Au4ZrS4 (I-42m)

This crystal was derived from Au4TiS4 (I-42m; itself made from Cu4TiS4 by substitution) by replacing Ti by Zr.

How was it computed?
PBE: plane-wave DFT (VASP), gave the structure
MACE-MPA-0: machine-learned potential, relaxed for itself

Computing times, on virtual CPUs of a shared server
Method | k-points | One run
PBE (VASP) | 7×7×7 | 5.5 min on 1 CPU
MACE-MPA-0 | n/a | under 1 s on 1 CPU
One run is the wall time to compute the 9-atom cell from scratch, at fixed geometry with those k-points, plus any analysis of its bands, orbitals and charges, which differs between methods.

A machine-learned potential finds that this structure, once disturbed, distorts and gains at least 100 meV per atom. The formation energy's elemental references include the S8 molecule.

Where are the atoms?
The crystal is tetragonal (I-42m). Its primitive cell in extended XYZ format, in Å:
9
Lattice="-2.9916 2.9916 5.8515 2.9916 -2.9916 5.8515 2.9916 2.9916 -5.8515" pbc="T T T"
S -1.54 1.54 7.29
S 1.54 1.54 4.413
S 1.451 1.451 -1.438
S 1.54 -1.54 7.29
Zr 0 0 0
Au 0 2.992 0
Au 2.992 0 0
Au 0 0 2.912
Au 0 0 8.791

What does the calculation predict?
Property | Method and value
Formation energy (eV/atom) | PBE gives −0.312, MACE-MPA-0 gives −0.297
Volume per atom (Å³) | PBE gives 23.27, MACE-MPA-0 gives 23.09

It has no band gap in PBE.

What is known of its stability?
At 0 K, MACE-MPA-0 finds it unstable, with imaginary vibration at the zone centre (down to 36i cm⁻¹).